Relaxed structures: PdNi3

The outermost plane of Pd on both faces of a (110) film of PdNi3 was replaced by In, Pt or Au. The film has 16 atoms in its cell. They relaxed, at the in-plane lattice that an earlier step gave it.

A (110) film of PdNi3, about 8 Å thick ({111} on the underlying cubic axes), spin-polarized, relaxed in PBEsol:
16
Lattice="5.1387 0 0 0 4.3364 0 0 0 19.2133" pbc="T T F"
Pd 2.569 0.613 6.398
Ni 0 0.548 6.605
Ni 1.191 2.732 6.581
Ni 3.948 2.732 6.581
Ni 1.215 1.257 8.569
Ni 3.923 1.257 8.569
Ni 0 3.422 8.612
Pd 2.569 3.449 8.563
Ni 0 1.939 10.601
Ni 1.215 4.105 10.644
Ni 3.923 4.105 10.644
Pd 2.569 1.913 10.65
Ni 0 0.477 12.608
Ni 1.191 2.629 12.633
Ni 3.948 2.629 12.633
Pd 2.569 0.413 12.815

A (110) film of PdNi3, about 8 Å thick ({111} on the underlying cubic axes), with In for the outermost Pd, spin-polarized, relaxed in PBEsol:
16
Lattice="5.1387 0 0 0 4.3364 0 0 0 19.4184" pbc="T T F"
In 2.569 0.511 6.171
Ni 0 0.49 6.729
Ni 1.182 2.653 6.682
Ni 3.957 2.653 6.682
Pd 2.569 3.468 8.626
Ni 1.216 1.263 8.695
Ni 3.923 1.263 8.695
Ni 0 3.411 8.69
Ni 0 1.951 10.728
Ni 1.216 4.099 10.724
Ni 3.923 4.099 10.724
Pd 2.569 1.894 10.792
Ni 0 0.536 12.689
Ni 1.182 2.709 12.736
Ni 3.957 2.709 12.736
In 2.569 0.514 13.247

A (110) film of PdNi3, about 8 Å thick ({111} on the underlying cubic axes), with Pt for the outermost Pd, spin-polarized, relaxed in PBEsol:
16
Lattice="5.1387 0 0 0 4.3364 0 0 0 19.4184" pbc="T T F"
Pt 2.569 0.641 6.552
Ni 0 0.583 6.674
Ni 1.216 2.765 6.651
Ni 3.923 2.765 6.651
Ni 1.206 1.267 8.661
Ni 3.933 1.267 8.661
Ni 0 3.43 8.708
Pd 2.569 3.453 8.685
Ni 0 1.932 10.711
Pd 2.569 1.908 10.734
Ni 1.206 4.095 10.757
Ni 3.933 4.095 10.757
Ni 0 0.443 12.744
Ni 1.216 2.597 12.767
Ni 3.923 2.597 12.767
Pt 2.569 0.385 12.866

A (110) film of PdNi3, about 8 Å thick ({111} on the underlying cubic axes), with Au for the outermost Pd, spin-polarized, relaxed in PBEsol:
16
Lattice="5.1387 0 0 0 4.3364 0 0 0 19.4184" pbc="T T F"
Au 2.569 0.595 6.383
Ni 0 0.546 6.699
Ni 1.187 2.726 6.676
Ni 3.952 2.726 6.676
Ni 1.21 1.262 8.676
Ni 3.929 1.262 8.676
Ni 0 3.421 8.708
Pd 2.569 3.46 8.662
Ni 0 1.941 10.711
Ni 1.21 4.1 10.742
Ni 3.929 4.1 10.742
Pd 2.569 1.902 10.756
Ni 0 0.48 12.72
Ni 1.187 2.636 12.742
Ni 3.952 2.636 12.742
Au 2.569 0.43 13.035
